Relaxed structures: VW3Cr4

Films of VW3Cr4 with (110) faces were cut to different thicknesses. Each has the bulk's composition, and bare surfaces. The in-plane lattice was held at the bulk's, and all atoms relaxed.

VW3Cr4 (P4/mmm), relaxed in PBEsol:
{"group": "P4/mmm", "cell": {"a": 2.974, "c": 11.842}, "sites": [["Cr", "2h", 0.5, 0.5, 0.1202], ["Cr", "2h", 0.5, 0.5, 0.3736], ["V", "1a", 0, 0, 0], ["W", "1b", 0, 0, 0.5], ["W", "2g", 0, 0, 0.2454]]}

VW3Cr4 (P4/mmm), relaxed in r2SCAN+rVV10:
{"group": "P4/mmm", "cell": {"a": 2.983, "c": 11.878}, "sites": [["Cr", "2h", 0.5, 0.5, 0.1207], ["Cr", "2h", 0.5, 0.5, 0.3737], ["V", "1a", 0, 0, 0], ["W", "1b", 0, 0, 0.5], ["W", "2g", 0, 0, 0.2456]]}

The (110) surface of VW3Cr4 (P4/mmm), 4.2 Å film, relaxed in r2SCAN:
16
Lattice="11.9057 0 0 0 4.2292 0 0 0 15.1031" pbc="T T F"
W 5.953 2.115 6.528
Cr 4.464 0 6.631
Cr 7.442 0 6.631
V 0 2.115 6.646
W 2.963 2.115 6.552
W 8.942 2.115 6.552
Cr 1.466 0 6.659
Cr 10.44 0 6.659
Cr 1.466 2.115 8.444
Cr 10.44 2.115 8.444
V 0 0 8.457
Cr 4.464 2.115 8.472
Cr 7.442 2.115 8.472
W 2.963 0 8.551
W 5.953 0 8.575
W 8.942 0 8.551

The (110) surface of VW3Cr4 (P4/mmm), 4.2 Å film, relaxed in PBEsol:
16
Lattice="11.8423 0 0 0 4.2061 0 0 0 15.1031" pbc="T T F"
W 5.921 2.103 6.531
Cr 4.439 0 6.633
Cr 7.403 0 6.633
V 0 2.103 6.648
W 2.944 2.103 6.553
W 8.898 2.103 6.553
Cr 1.453 0 6.666
Cr 10.389 0 6.666
Cr 1.453 2.103 8.437
Cr 10.389 2.103 8.437
V 0 0 8.455
Cr 4.439 2.103 8.47
Cr 7.403 2.103 8.47
W 2.944 0 8.55
W 5.921 0 8.572
W 8.898 0 8.55

The (110) surface of VW3Cr4 (P4/mmm), 4.2 Å film, relaxed in r2SCAN+rVV10:
16
Lattice="11.8777 0 0 0 4.2189 0 0 0 15.1031" pbc="T T F"
W 2.955 2.109 6.549
W 5.939 2.109 6.527
W 8.923 2.109 6.549
Cr 4.453 0 6.628
Cr 7.425 0 6.628
V 0 2.109 6.64
Cr 1.461 0 6.656
Cr 10.416 0 6.656
Cr 1.461 2.109 8.447
Cr 10.416 2.109 8.447
V 0 0 8.463
Cr 4.453 2.109 8.475
Cr 7.425 2.109 8.475
W 2.955 0 8.554
W 5.939 0 8.576
W 8.923 0 8.554

The (110) surface of VW3Cr4 (P4/mmm), 6.3 Å film, relaxed in r2SCAN:
24
Lattice="11.9057 0 0 0 4.2292 0 0 0 17.2062" pbc="T T F"
W 2.944 2.115 6.524
W 5.953 2.115 6.498
W 8.962 2.115 6.524
Cr 1.443 0 6.597
Cr 4.452 0 6.579
Cr 7.454 0 6.579
Cr 10.462 0 6.597
V 0 2.115 6.602
V 0 0 8.603
W 2.938 0 8.603
W 5.953 0 8.603
W 8.967 0 8.603
Cr 1.458 2.115 8.603
Cr 4.458 2.115 8.603
Cr 7.448 2.115 8.603
Cr 10.448 2.115 8.603
Cr 1.443 0 10.609
Cr 4.452 0 10.627
Cr 7.454 0 10.627
Cr 10.462 0 10.609
V 0 2.115 10.604
W 2.944 2.115 10.682
W 5.953 2.115 10.708
W 8.962 2.115 10.682

The (110) surface of VW3Cr4 (P4/mmm), 6.3 Å film, relaxed in PBEsol:
24
Lattice="11.8423 0 0 0 4.2061 0 0 0 17.2062" pbc="T T F"
W 2.926 2.103 6.531
W 5.921 2.103 6.504
W 8.916 2.103 6.531
Cr 1.431 0 6.62
Cr 4.428 0 6.594
Cr 7.415 0 6.594
Cr 10.411 0 6.62
V 0 2.103 6.61
V 0 0 8.603
W 2.922 0 8.603
W 5.921 0 8.603
W 8.921 0 8.603
Cr 1.442 2.103 8.603
Cr 4.434 2.103 8.603
Cr 7.409 2.103 8.603
Cr 10.4 2.103 8.603
Cr 1.431 0 10.587
Cr 4.428 0 10.613
Cr 7.415 0 10.613
Cr 10.411 0 10.587
V 0 2.103 10.596
W 2.926 2.103 10.676
W 5.921 2.103 10.703
W 8.916 2.103 10.676

The (110) surface of VW3Cr4 (P4/mmm), 6.3 Å film, relaxed in r2SCAN+rVV10:
24
Lattice="11.8777 0 0 0 4.2189 0 0 0 17.2062" pbc="T T F"
W 2.935 2.109 6.524
W 5.939 2.109 6.499
W 8.942 2.109 6.524
Cr 1.439 0 6.597
Cr 4.441 0 6.58
Cr 7.436 0 6.58
Cr 10.439 0 6.597
V 0 2.109 6.6
V 0 0 8.603
W 2.932 0 8.603
W 5.939 0 8.603
W 8.946 0 8.603
Cr 1.454 2.109 8.603
Cr 4.447 2.109 8.603
Cr 7.43 2.109 8.603
Cr 10.424 2.109 8.603
Cr 1.439 0 10.609
Cr 4.441 0 10.626
Cr 7.436 0 10.626
Cr 10.439 0 10.609
V 0 2.109 10.606
W 2.935 2.109 10.682
W 5.939 2.109 10.707
W 8.942 2.109 10.682

The (110) surface of VW3Cr4 (P4/mmm), 8.4 Å film, relaxed in r2SCAN:
32
Lattice="11.9057 0 0 0 4.2292 0 0 0 19.3092" pbc="T T F"
W 2.939 2.115 6.52
W 5.953 2.115 6.493
W 8.967 2.115 6.52
Cr 1.441 0 6.601
Cr 4.452 0 6.562
Cr 7.454 0 6.562
Cr 10.465 0 6.601
V 0 2.115 6.628
V 0 0 8.608
W 2.937 0 8.587
W 5.953 0 8.576
W 8.969 0 8.587
Cr 1.452 2.115 8.601
Cr 4.455 2.115 8.582
Cr 7.451 2.115 8.582
Cr 10.454 2.115 8.601
Cr 1.452 0 10.709
Cr 4.455 0 10.727
Cr 7.451 0 10.727
Cr 10.454 0 10.709
V 0 2.115 10.701
W 2.937 2.115 10.722
W 5.953 2.115 10.733
W 8.969 2.115 10.722
V 0 0 12.681
Cr 1.441 2.115 12.708
Cr 4.452 2.115 12.748
Cr 7.454 2.115 12.748
Cr 10.465 2.115 12.708
W 2.939 0 12.789
W 5.953 0 12.816
W 8.967 0 12.789

The (110) surface of VW3Cr4 (P4/mmm), 8.4 Å film, relaxed in PBEsol:
32
Lattice="11.8423 0 0 0 4.2061 0 0 0 19.3092" pbc="T T F"
W 2.927 2.103 6.532
W 5.921 2.103 6.5
W 8.915 2.103 6.532
Cr 1.43 0 6.633
Cr 4.431 0 6.585
Cr 7.411 0 6.585
Cr 10.413 0 6.633
V 0 2.103 6.642
V 0 0 8.616
W 2.919 0 8.596
W 5.921 0 8.584
W 8.924 0 8.596
Cr 1.436 2.103 8.609
Cr 4.429 2.103 8.591
Cr 7.413 2.103 8.591
Cr 10.406 2.103 8.609
Cr 1.436 0 10.7
Cr 4.429 0 10.719
Cr 7.413 0 10.719
Cr 10.406 0 10.7
V 0 2.103 10.693
W 2.919 2.103 10.713
W 5.921 2.103 10.725
W 8.924 2.103 10.713
V 0 0 12.667
Cr 1.43 2.103 12.677
Cr 4.431 2.103 12.724
Cr 7.411 2.103 12.724
Cr 10.413 2.103 12.677
W 2.927 0 12.777
W 5.921 0 12.809
W 8.915 0 12.777

The (110) surface of VW3Cr4 (P4/mmm), 8.4 Å film, relaxed in r2SCAN+rVV10:
32
Lattice="11.8777 0 0 0 4.2189 0 0 0 19.3092" pbc="T T F"
W 2.932 2.109 6.523
W 5.939 2.109 6.496
W 8.946 2.109 6.523
Cr 1.437 0 6.604
Cr 4.442 0 6.565
Cr 7.436 0 6.565
Cr 10.441 0 6.604
V 0 2.109 6.629
V 0 0 8.611
W 2.93 0 8.59
W 5.939 0 8.58
W 8.948 0 8.59
Cr 1.448 2.109 8.603
Cr 4.444 2.109 8.584
Cr 7.433 2.109 8.584
Cr 10.43 2.109 8.603
Cr 1.448 0 10.706
Cr 4.444 0 10.725
Cr 7.433 0 10.725
Cr 10.43 0 10.706
V 0 2.109 10.698
W 2.93 2.109 10.719
W 5.939 2.109 10.73
W 8.948 2.109 10.719
V 0 0 12.681
Cr 1.437 2.109 12.706
Cr 4.442 2.109 12.744
Cr 7.436 2.109 12.744
Cr 10.441 2.109 12.706
W 2.932 0 12.786
W 5.939 0 12.813
W 8.946 0 12.786

The (110) surface of VW3Cr4 (P4/mmm), 10.5 Å film, relaxed in r2SCAN:
40
Lattice="11.9057 0 0 0 4.2292 0 0 0 21.4123" pbc="T T F"
W 2.935 2.115 6.524
W 5.953 2.115 6.49
W 8.971 2.115 6.524
Cr 1.442 0 6.602
Cr 4.451 0 6.554
Cr 7.455 0 6.554
Cr 10.464 0 6.602
V 0 2.115 6.637
V 0 0 8.624
W 2.934 0 8.586
W 5.953 0 8.566
W 8.972 0 8.586
Cr 1.448 2.115 8.605
Cr 4.453 2.115 8.57
Cr 7.452 2.115 8.57
Cr 10.457 2.115 8.605
Cr 1.449 0 10.706
Cr 4.456 0 10.706
Cr 7.449 0 10.706
Cr 10.457 0 10.706
V 0 2.115 10.706
W 2.935 2.115 10.706
W 5.953 2.115 10.706
W 8.97 2.115 10.706
V 0 0 12.789
W 2.934 0 12.826
W 5.953 0 12.846
W 8.972 0 12.826
Cr 1.448 2.115 12.808
Cr 4.453 2.115 12.842
Cr 7.452 2.115 12.842
Cr 10.457 2.115 12.808
Cr 1.442 0 14.81
Cr 10.464 0 14.81
V 0 2.115 14.775
Cr 4.451 0 14.858
Cr 7.455 0 14.858
W 2.935 2.115 14.888
W 5.953 2.115 14.922
W 8.971 2.115 14.888

The (110) surface of VW3Cr4 (P4/mmm), 10.5 Å film, relaxed in PBEsol:
40
Lattice="11.8423 0 0 0 4.2061 0 0 0 21.4123" pbc="T T F"
W 2.918 2.103 6.537
W 5.921 2.103 6.499
W 8.924 2.103 6.537
Cr 1.427 0 6.643
Cr 4.426 0 6.59
Cr 7.416 0 6.59
Cr 10.415 0 6.643
V 0 2.103 6.65
V 0 0 8.635
W 2.918 0 8.6
W 5.921 0 8.578
W 8.925 0 8.6
Cr 1.434 2.103 8.617
Cr 4.429 2.103 8.582
Cr 7.414 2.103 8.582
Cr 10.409 2.103 8.617
Cr 1.434 0 10.706
Cr 4.432 0 10.706
Cr 7.411 0 10.706
Cr 10.408 0 10.706
V 0 2.103 10.706
W 2.918 2.103 10.706
W 5.921 2.103 10.706
W 8.925 2.103 10.706
V 0 0 12.777
W 2.918 0 12.812
W 5.921 0 12.834
W 8.925 0 12.812
Cr 1.434 2.103 12.795
Cr 4.429 2.103 12.83
Cr 7.414 2.103 12.83
Cr 10.409 2.103 12.795
Cr 1.427 0 14.769
Cr 4.426 0 14.823
Cr 7.416 0 14.823
Cr 10.415 0 14.769
V 0 2.103 14.762
W 2.918 2.103 14.875
W 5.921 2.103 14.913
W 8.924 2.103 14.875

The (110) surface of VW3Cr4 (P4/mmm), 10.5 Å film, relaxed in r2SCAN+rVV10:
40
Lattice="11.8777 0 0 0 4.2189 0 0 0 21.4123" pbc="T T F"
W 2.928 2.109 6.528
W 5.939 2.109 6.493
W 8.95 2.109 6.528
Cr 1.438 0 6.606
Cr 4.44 0 6.56
Cr 7.438 0 6.56
Cr 10.44 0 6.606
V 0 2.109 6.639
V 0 0 8.629
W 2.928 0 8.591
W 5.939 0 8.571
W 8.95 0 8.591
Cr 1.444 2.109 8.609
Cr 4.443 2.109 8.575
Cr 7.435 2.109 8.575
Cr 10.434 2.109 8.609
Cr 1.444 0 10.706
Cr 4.446 0 10.706
Cr 7.432 0 10.706
Cr 10.433 0 10.706
V 0 2.109 10.706
W 2.929 2.109 10.706
W 5.939 2.109 10.706
W 8.949 2.109 10.706
V 0 0 12.784
W 2.928 0 12.821
W 5.939 0 12.841
W 8.95 0 12.821
Cr 1.444 2.109 12.803
Cr 4.443 2.109 12.837
Cr 7.435 2.109 12.837
Cr 10.434 2.109 12.803
Cr 1.438 0 14.806
Cr 10.44 0 14.806
V 0 2.109 14.773
Cr 4.44 0 14.853
Cr 7.438 0 14.853
W 2.928 2.109 14.884
W 5.939 2.109 14.919
W 8.95 2.109 14.884
